Relaxed structures: TiMo3Al2C2

In TiMo3Al2C2, one C atom in 8 (next to 3 Mo and 3 Ti) was replaced by B, N or P. All runs used one cell of 32 atoms, in which the atoms and the lattice relaxed.

B substituting for C (next to 3 Mo and 3 Ti) in TiMo3Al2C2 (P3m1), 1 in 8, relaxed in PBEsol (VASP):
{"group": "P3m1", "cell": {"a": 6.022, "c": 13.433}, "sites": [["Al", "1b", "1/3", "2/3", 0.2482], ["Al", "1c", "2/3", "1/3", 0.7541], ["Al", "3d", 0.1673, 0.3347, 0.7531], ["Al", "3d", 0.3345, 0.1673, 0.2487], ["B", "1a", 0, 0, 0.4989], ["C", "1a", 0, 0, 0.001], ["C", "3d", 0.0001, 0.5, 0.0009], ["C", "3d", 0.0006, 0.5003, 0.4992], ["Mo", "1b", "1/3", "2/3", 0.9131], ["Mo", "1c", "2/3", "1/3", 0.089], ["Mo", "1c", "2/3", "1/3", 0.411], ["Mo", "3d", 0.1667, 0.3333, 0.0894], ["Mo", "3d", 0.1688, 0.3377, 0.4096], ["Mo", "3d", 0.3332, 0.1666, 0.9128], ["Ti", "1b", "1/3", "2/3", 0.5843], ["Ti", "3d", 0.339, 0.1695, 0.5864]]}

N substituting for C (next to 3 Mo and 3 Ti) in TiMo3Al2C2 (P3m1), 1 in 8, relaxed in PBEsol (VASP):
{"group": "P3m1", "cell": {"a": 6.002, "c": 13.4}, "sites": [["Al", "1b", "1/3", "2/3", 0.2499], ["Al", "1c", "2/3", "1/3", 0.7515], ["Al", "3d", 0.1662, 0.3325, 0.7519], ["Al", "3d", 0.3336, 0.1668, 0.2495], ["C", "1a", 0, 0, 0.0005], ["C", "3d", 0, 0.5, 0.0004], ["C", "3d", 0.5, 0.0001, 0.5001], ["Mo", "1b", "1/3", "2/3", 0.9115], ["Mo", "1c", "2/3", "1/3", 0.0894], ["Mo", "1c", "2/3", "1/3", 0.4119], ["Mo", "3d", 0.1667, 0.3334, 0.0894], ["Mo", "3d", 0.1671, 0.3343, 0.4117], ["Mo", "3d", 0.3334, 0.1667, 0.9117], ["N", "1a", 0, 0, 0.5015], ["Ti", "1b", "1/3", "2/3", 0.586], ["Ti", "3d", 0.3317, 0.1659, 0.5846]]}

P substituting for C (next to 3 Mo and 3 Ti) in TiMo3Al2C2 (P3m1), 1 in 8, relaxed in PBEsol (VASP):
{"group": "P3m1", "cell": {"a": 6.096, "c": 13.393}, "sites": [["Al", "1b", "1/3", "2/3", 0.2429], ["Al", "1c", "2/3", "1/3", 0.7579], ["Al", "3d", 0.1694, 0.3388, 0.7544], ["Al", "3d", 0.3387, 0.1694, 0.2471], ["C", "1a", 0, 0, 0.0006], ["C", "3d", 0.5, 0.0001, 0.499], ["C", "3d", 0.5003, 0.0005, 0.0007], ["Mo", "1b", "1/3", "2/3", 0.9149], ["Mo", "1c", "2/3", "1/3", 0.0872], ["Mo", "1c", "2/3", "1/3", 0.4129], ["Mo", "3d", 0.1664, 0.3329, 0.0879], ["Mo", "3d", 0.1787, 0.3574, 0.4051], ["Mo", "3d", 0.3327, 0.1664, 0.9136], ["P", "1a", 0, 0, 0.4993], ["Ti", "1b", "1/3", "2/3", 0.5851], ["Ti", "3d", 0.3554, 0.1777, 0.5919]]}
